Relaxed structures: HfZr2TiO8

In HfZr2TiO8, every Hf atom was replaced by Si, Ge, Nb or Ta. Each began in the structure of HfZr2TiO8, and the atoms and the lattice relaxed within its symmetry.

GeZr2TiO8 (C2/m), relaxed in PBEsol (Quantum ESPRESSO):
{"group": "C2/m", "cell": {"a": 9.355, "b": 6.199, "c": 4.682, "beta": 90.89}, "sites": [["Ge", "2d", 0, 0.5, 0.5], ["O", "4i", 0.1458, 0, 0.7993], ["O", "4i", 0.1458, 0.5, 0.7866], ["O", "8j", 0.0923, 0.2561, 0.3163], ["Ti", "2c", 0, 0, 0.5], ["Zr", "4e", 0.25, 0.25, 0]]}

GeZr2TiO8 (C2/m), held on the lattice of HfZr2TiO8, relaxed in PBEsol (Quantum ESPRESSO):
{"group": "C2/m", "cell": {"a": 9.529, "b": 6.322, "c": 4.788, "beta": 90.18}, "sites": [["Ge", "2d", 0, 0.5, 0.5], ["O", "4i", 0.147, 0, 0.8008], ["O", "4i", 0.1472, 0.5, 0.7897], ["O", "8j", 0.0916, 0.2557, 0.3179], ["Ti", "2c", 0, 0, 0.5], ["Zr", "4e", 0.25, 0.25, 0]]}
